Relaxed structures: Sr2HfRuO6

In Sr2HfRuO6, a fraction x of the Sr atoms was replaced by Ca. Every composition used one cell of 10 atoms with 2 of these sites, and the atoms and the lattice relaxed.

Sr2HfRuO6 (I4/m), spin-polarized, relaxed in PBE+rVV10L (VASP):
{"group": "I4/m", "cell": {"a": 5.663, "c": 8.11}, "sites": [["Hf", "2b", 0, 0, 0.5], ["O", "4e", 0, 0, 0.2461], ["O", "8h", 0.2067, 0.7152, 0], ["Ru", "2a", 0, 0, 0], ["Sr", "4d", 0, 0.5, 0.25]]}

SrCaHfRuO6 (I-4), spin-polarized, unstable to distortion according to a learned potential, relaxed in PBE+rVV10L (VASP):
{"group": "I-4", "cell": {"a": 5.592, "c": 8.088}, "sites": [["Ca", "2c", 0, 0.5, 0.25], ["Hf", "2b", 0, 0, 0.5], ["O", "4e", 0, 0, 0.2464], ["O", "8g", 0.189, 0.6979, 0.0084], ["Ru", "2a", 0, 0, 0], ["Sr", "2d", 0, 0.5, 0.75]]}

Ca2HfRuO6 (I4/m), spin-polarized, unstable to distortion according to a learned potential, relaxed in PBE+rVV10L (VASP):
{"group": "I4/m", "cell": {"a": 5.529, "c": 8.043}, "sites": [["Ca", "4d", 0, 0.5, 0.25], ["Hf", "2b", 0, 0, 0.5], ["O", "4e", 0, 0, 0.2465], ["O", "8h", 0.1778, 0.6872, 0], ["Ru", "2a", 0, 0, 0]]}
